Orthorhombic BaCu2GeS4 from first principles

BaCu2GeS4 was built from BaAg2GeS4 (I222) by replacing Ag by Cu.

VASP relaxed the cell in PBEsol, with PBE PAW potentials (S, Cu, Ge_d, Ba_sv_GW), a 520 eV cutoff, Gaussian smearing of 0.02 eV. A copy was also relaxed with the hybrid HSE06 (VASP) and the machine-learned potential PET-OMAD-S.

Computing times, on virtual CPUs of a shared AMD EPYC server
Method | k-points | One run
PBEsol (VASP) | 5×5×5 | 4 min on 1 CPU
r2SCAN (VASP) | 5×5×5 | 4.3 min on 8 CPUs
HSE06 (VASP) | 3×3×3 | 5.5 min on 16 CPUs
PET-OMAD-S | n/a | under 1 s on 1 CPU
One run is the wall time to compute the 8-atom cell from scratch, at fixed geometry with those k-points, plus any analysis of its bands, orbitals and charges, which differs between methods. Semilocal runs correct the energies, forces and stresses of HSE06 (VASP) for a coarse k-mesh, and a single run's time leaves them out.

The formation energy's elemental references include the S8 molecule. The HSE06 k-mesh is coarse, which can put its gap about 0.05 eV off.

data_BaCu2GeS4
_symmetry_space_group_name_H-M 'I222'
_symmetry_Int_Tables_number 23
_cell_length_a 6.157
_cell_length_b 7.151
_cell_length_c 7.953
_cell_angle_alpha 90
_cell_angle_beta 90
_cell_angle_gamma 90
loop_
_atom_site_label
_atom_site_fract_x
_atom_site_fract_y
_atom_site_fract_z
S1 0.212 0.324 0.1651
Ge1 0 0.5 0
Cu1 0 0 0.3332
Ba1 0.5 0 0

Property | Method and value
Band gap (eV) | PBEsol gives 0.43, HSE06 gives 1.87
Formation energy (eV/atom) | PBEsol gives −0.811, HSE06 gives −0.937, PET-OMAD-S gives −0.804
Volume per atom (Å³) | PBEsol gives 21.89, HSE06 gives 23.10, PET-OMAD-S gives 21.94
Harmonic-mean electron mass (m_e) | PBEsol gives 0.393, HSE06 gives 0.424

In PBEsol the gap is direct; the valence edge is mainly Cu d and S p; the conduction edge is mainly Ge s and S p.

A sample of this composition has been made, with a cell that fits P3121 (Nian et al., 2017).

At 0 K, PBEsol finds it unstable, with imaginary vibration at the zone centre (down to 42i cm⁻¹), though r2SCAN in the program VASP finds no imaginary vibration at the zone centre.